Relaxed structures: Tm2CdS4

In Tm2CdS4, a fraction x of the Cd atoms was replaced by Hg. Every composition used one cell of 14 atoms with 2 of these sites, and the atoms and the lattice relaxed.

Tm2CdS4 (Fd-3m), spin-polarized, relaxed in LDA (VASP):
{"group": "Fd-3m", "origin": 2, "cell": {"a": 10.924}, "sites": [["Cd", "8b", 0.125, 0.125, 0.625], ["S", "32e", 0.0072, 0.0072, 0.2428], ["Tm", "16c", 0, 0, 0]]}
